La2NiGeO6 (R-3)

The starting structure is that of MgLa2GeO6 (R-3), with Mg replaced by Ni.

VASP relaxed the atoms and the lattice in PBE+U, with PBE PAW potentials (O, Ni_pv, Ge_d, La), a 520 eV cutoff, Gaussian smearing of 0.05 eV, U = 6.2 eV on Ni d and 4×4×3 k-points along the computed cell's own vectors. r2SCAN was run once at that geometry, with no U, from the same starting spins. The spins are collinear and spin–orbit coupling is left out, so no moment has an orbital part. An atom's moment is the part within a sphere round it, so the atoms' moments needn't add up to the cell's. In a test, such moments on V to Ni lay typically 0.2 to 0.4 μB from measured ordered moments. In a test, a search of spin orders like the one below ended with antiparallel spins for three in four known antiferromagnets, and with parallel ones for seven in eight ferromagnets.

Computing times, on virtual CPUs of a shared Intel Xeon server
Method | k-points | Work | Runs | Total CPU time
PBE+U (VASP) | 4×4×3 | 1 cell of 20 atoms, relaxed | 8 | 7.6 h
r2SCAN (VASP) | 4×4×3 | 1 cell of 20 atoms, fixed geometry | 1 | 60 min
A total includes any relaxation, mostly from another method's geometry, and further runs for band edges, spin states, other properties or references, whose cells and meshes can differ.

The PBE+U formation energy is against the pure elements, each relaxed by the same method but with no U on Ni. It includes the fitted corrections of Wang et al. (2021) that the Materials Project uses: −0.687 eV for each O and −2.541 eV for each Ni. In a test on known compounds, such values lay typically 0.05 eV per atom from measured enthalpies, and over 0.18 in one case of ten. It doesn't show whether the crystal is stable against other compounds.

The crystal is trigonal (R-3). Its 20-atom cell in POSCAR format:
La2NiGeO6
1.0
2.7953 1.6138 4.453
-2.7953 4.8415 0
-5.5905 -3.2277 4.453
O Ni Ge La
12 2 2 4
Direct
0.2769 0.7968 0.4678
0.2078 0.2723 0.5368
0.0046 0.9309 0.74
0.9954 0.0691 0.26
0.7922 0.7277 0.4632
0.7231 0.2032 0.5322
0.7769 0.2968 0.9678
0.7078 0.7723 0.0368
0.5046 0.4309 0.24
0.4954 0.5691 0.76
0.2922 0.2277 0.9632
0.2231 0.7032 0.0322
0 0 0
0.5 0.5 0.5
0 0 0.5
0.5 0.5 0
0.4985 0 0.7492
0.5015 0 0.2508
0.9985 0.5 0.2492
0.0015 0.5 0.7508

Spin moments in μB, in the same order of atoms:
PBE+U: −0.02 −0.02 0.02 0.02 −0.02 −0.02 0.02 0.02 −0.02 −0.02 0.02 0.02 1.78 −1.78 −0.01 0.01 0.00 0.00 0.00 0.00
r2SCAN: −0.04 −0.04 0.03 0.03 −0.04 −0.04 0.04 0.04 −0.03 −0.03 0.04 0.04 1.66 −1.66 −0.02 0.02 0.00 0.00 0.00 0.00

Net spin moment of the 20-atom cell: PBE+U gives 0.00 μB, r2SCAN gives 0.00 μB
Formation energy: PBE+U gives −2.885 eV/atom
Volume: PBE+U gives 12.05 Å³ per atom

In PBE+U the state given has antiparallel spins that cancel, and a gap at the computed k-points. Its spins started with sizes of 3 μB on Ni. The cell was doubled to hold this order. The crystal was first relaxed from a start with parallel spins, and two other patterns of signs were then tried at that geometry. The lower lay 6 meV per atom of Ni below the first state, so it was relaxed in its turn and is the one given. The first had parallel spins, with a net moment of 4.00 μB for this cell. So small a difference leaves the true order open. The relaxation kept the symmetry of the atoms and their starting spins. Any distortions of under 0.02 Å were then averaged out.